Relaxed structures: GaAl4P5

Biaxial strain was applied to GaAl4P5 in the (001) plane. Positive strain is tensile. The atoms and the rest of the lattice relaxed, so that the only stress is the imposed one.

GaAl4P5 (I-4), relaxed in BEEF-vdW (VASP):
{"group": "I-4", "cell": {"a": 8.707, "c": 5.507}, "sites": [["Al", "8g", 0.0999, 0.6999, 0.0002], ["Ga", "2b", 0, 0, 0.5], ["P", "2c", 0, 0.5, 0.25], ["P", "8g", 0.1005, 0.2009, 0.7512]]}

GaAl4P5 (I-4), -1.6% biaxial strain in the (001) plane, relaxed in r2SCAN (VASP):
{"group": "I-4", "cell": {"a": 8.508, "c": 5.55}, "sites": [["Al", "8g", 0.0999, 0.7002, 0.0002], ["Ga", "2b", 0, 0, 0.5], ["P", "2c", 0, 0.5, 0.25], ["P", "8g", 0.1001, 0.2002, 0.7496]]}

GaAl4P5 (I-4), -1.6% biaxial strain in the (001) plane, relaxed in PBEsol (VASP):
{"group": "I-4", "cell": {"a": 8.502, "c": 5.552}, "sites": [["Al", "8g", 0.0998, 0.7004, 0.0001], ["Ga", "2b", 0, 0, 0.5], ["P", "2c", 0, 0.5, 0.25], ["P", "8g", 0.0999, 0.1998, 0.7489]]}

GaAl4P5 (I-4), -1.6% biaxial strain in the (001) plane, relaxed in BEEF-vdW (VASP):
{"group": "I-4", "cell": {"a": 8.568, "c": 5.588}, "sites": [["Al", "8g", 0.0999, 0.6999, 0.0002], ["Ga", "2b", 0, 0, 0.5], ["P", "2c", 0, 0.5, 0.25], ["P", "8g", 0.1005, 0.2009, 0.7509]]}

GaAl4P5 (I-4), -0.8% biaxial strain in the (001) plane, relaxed in r2SCAN (VASP):
{"group": "I-4", "cell": {"a": 8.577, "c": 5.509}, "sites": [["Al", "8g", 0.0999, 0.7002, 0.0002], ["Ga", "2b", 0, 0, 0.5], ["P", "2c", 0, 0.5, 0.25], ["P", "8g", 0.1001, 0.2001, 0.7498]]}

GaAl4P5 (I-4), -0.8% biaxial strain in the (001) plane, relaxed in PBEsol (VASP):
{"group": "I-4", "cell": {"a": 8.571, "c": 5.509}, "sites": [["Al", "8g", 0.0999, 0.7003, 0.0001], ["Ga", "2b", 0, 0, 0.5], ["P", "2c", 0, 0.5, 0.25], ["P", "8g", 0.0998, 0.1997, 0.749]]}

GaAl4P5 (I-4), -0.8% biaxial strain in the (001) plane, relaxed in BEEF-vdW (VASP):
{"group": "I-4", "cell": {"a": 8.637, "c": 5.548}, "sites": [["Al", "8g", 0.0999, 0.6999, 0.0002], ["Ga", "2b", 0, 0, 0.5], ["P", "2c", 0, 0.5, 0.25], ["P", "8g", 0.1005, 0.2009, 0.751]]}

GaAl4P5 (I-4), +0.8% biaxial strain in the (001) plane, relaxed in r2SCAN (VASP):
{"group": "I-4", "cell": {"a": 8.716, "c": 5.426}, "sites": [["Al", "8g", 0.1, 0.7001, 0.0002], ["Ga", "2b", 0, 0, 0.5], ["P", "2c", 0, 0.5, 0.25], ["P", "8g", 0.1, 0.2001, 0.7501]]}

GaAl4P5 (I-4), +0.8% biaxial strain in the (001) plane, relaxed in PBEsol (VASP):
{"group": "I-4", "cell": {"a": 8.71, "c": 5.42}, "sites": [["Al", "8g", 0.1001, 0.7002, 0.0001], ["Ga", "2b", 0, 0, 0.5], ["P", "2c", 0, 0.5, 0.25], ["P", "8g", 0.0998, 0.1997, 0.7494]]}

GaAl4P5 (I-4), +0.8% biaxial strain in the (001) plane, relaxed in BEEF-vdW (VASP):
{"group": "I-4", "cell": {"a": 8.777, "c": 5.466}, "sites": [["Al", "8g", 0.0999, 0.6999, 0.0002], ["Ga", "2b", 0, 0, 0.5], ["P", "2c", 0, 0.5, 0.25], ["P", "8g", 0.1005, 0.2009, 0.7513]]}

GaAl4P5 (I-4), +1.6% biaxial strain in the (001) plane, relaxed in r2SCAN (VASP):
{"group": "I-4", "cell": {"a": 8.785, "c": 5.383}, "sites": [["Al", "8g", 0.1001, 0.7001, 0.0001], ["Ga", "2b", 0, 0, 0.5], ["P", "2c", 0, 0.5, 0.25], ["P", "8g", 0.1, 0.2001, 0.7502]]}

GaAl4P5 (I-4), +1.6% biaxial strain in the (001) plane, relaxed in PBEsol (VASP):
{"group": "I-4", "cell": {"a": 8.779, "c": 5.375}, "sites": [["Al", "8g", 0.1001, 0.7002, 0.0001], ["Ga", "2b", 0, 0, 0.5], ["P", "2c", 0, 0.5, 0.25], ["P", "8g", 0.0997, 0.1996, 0.7496]]}

GaAl4P5 (I-4), +1.6% biaxial strain in the (001) plane, relaxed in BEEF-vdW (VASP):
{"group": "I-4", "cell": {"a": 8.846, "c": 5.423}, "sites": [["Al", "8g", 0.0999, 0.6999, 0.0002], ["Ga", "2b", 0, 0, 0.5], ["P", "2c", 0, 0.5, 0.25], ["P", "8g", 0.1005, 0.2009, 0.7515]]}

GaAl4P5 (I-4), +1.6% biaxial strain in the (001) plane, other dimensions held, relaxed in r2SCAN (VASP):
{"group": "I-4", "cell": {"a": 8.785, "c": 5.468}, "sites": [["Al", "8g", 0.1, 0.7001, 0.0002], ["Ga", "2b", 0, 0, 0.5], ["P", "2c", 0, 0.5, 0.25], ["P", "8g", 0.1, 0.2002, 0.7502]]}

GaAl4P5 (I-4), +1.6% biaxial strain in the (001) plane, other dimensions held, relaxed in PBEsol (VASP):
{"group": "I-4", "cell": {"a": 8.779, "c": 5.465}, "sites": [["Al", "8g", 0.1001, 0.7002, 0.0001], ["Ga", "2b", 0, 0, 0.5], ["P", "2c", 0, 0.5, 0.25], ["P", "8g", 0.0998, 0.1997, 0.7495]]}

GaAl4P5 (I-4), +1.6% biaxial strain in the (001) plane, other dimensions held, relaxed in BEEF-vdW (VASP):
{"group": "I-4", "cell": {"a": 8.846, "c": 5.507}, "sites": [["Al", "8g", 0.0999, 0.6999, 0.0002], ["Ga", "2b", 0, 0, 0.5], ["P", "2c", 0, 0.5, 0.25], ["P", "8g", 0.1006, 0.201, 0.7514]]}
